Relaxed structures: CoAs2

The crystal structure of CoAs2 was changed from P21/c to Pnnm or pyrite. The composition was held, and the atoms and the lattice relaxed within each structure's symmetry.

CoAs2 (P21/c), relaxed in PBE (Quantum ESPRESSO):
{"group": "P2_1/c", "cell": {"a": 5.944, "b": 5.896, "c": 5.999, "beta": 115.96}, "sites": [["As", "4e", 0.1533, 0.1339, 0.8681], ["As", "4e", 0.343, 0.6357, 0.1749], ["Co", "4e", 0.272, 0.5006, 0.7858]]}

CoAs2 (P21/c), relaxed in optB88-vdW (SIESTA):
{"group": "P2_1/c", "cell": {"a": 6.0, "b": 5.937, "c": 6.048, "beta": 116.21}, "sites": [["As", "4e", 0.153, 0.1339, 0.8659], ["As", "4e", 0.3428, 0.6359, 0.1727], ["Co", "4e", 0.2721, 0.5005, 0.7844]]}

CoAs2 (Pnnm), unstable to distortion according to a learned potential, relaxed in r2SCAN (VASP):
{"group": "Pnnm", "cell": {"a": 5.07, "b": 5.856, "c": 3.096}, "sites": [["As", "4g", 0.1875, 0.3653, 0], ["Co", "2a", 0, 0, 0]]}

CoAs2 (Pnnm), unstable to distortion according to a learned potential, relaxed in optB88-vdW (SIESTA):
{"group": "Pnnm", "cell": {"a": 5.171, "b": 5.952, "c": 3.143}, "sites": [["As", "4g", 0.1887, 0.364, 0], ["Co", "2a", 0, 0, 0]]}

CoAs2 (Pa-3), relaxed in PBEsol (GPAW):
{"group": "Pa-3", "cell": {"a": 5.681}, "sites": [["As", "8c", 0.1259, 0.6259, 0.8741], ["Co", "4a", 0, 0, 0]]}

CoAs2 (Pa-3), relaxed in PBE (Quantum ESPRESSO):
{"group": "Pa-3", "cell": {"a": 5.766}, "sites": [["As", "8c", 0.1251, 0.6251, 0.8749], ["Co", "4a", 0, 0, 0]]}

CoAs2 (Pa-3), relaxed in r2SCAN (VASP):
{"group": "Pa-3", "cell": {"a": 5.714}, "sites": [["As", "8c", 0.1239, 0.6239, 0.8761], ["Co", "4a", 0, 0, 0]]}

CoAs2 (Pa-3), relaxed in optB88-vdW (SIESTA):
{"group": "Pa-3", "cell": {"a": 5.813}, "sites": [["As", "8c", 0.125, 0.625, 0.875], ["Co", "4a", 0, 0, 0]]}
